Relaxed structures: GeSiCSn

In GeSiCSn, every Ge atom was replaced by Ti or Pb. Each began in the structure of GeSiCSn, and the atoms and the lattice relaxed within its symmetry.

PbSiCSn (Pmm2), held on the lattice of GeSiCSn, relaxed in PBEsol (VASP):
{"group": "Pmm2", "cell": {"a": 3.145, "b": 4.04, "c": 5.644}, "sites": [["C", "1a", 0, 0, 0.0081], ["Pb", "1d", 0.5, 0.5, 0.4471], ["Si", "1c", 0.5, 0, 0.1777], ["Sn", "1b", 0, 0.5, 0.8672]]}
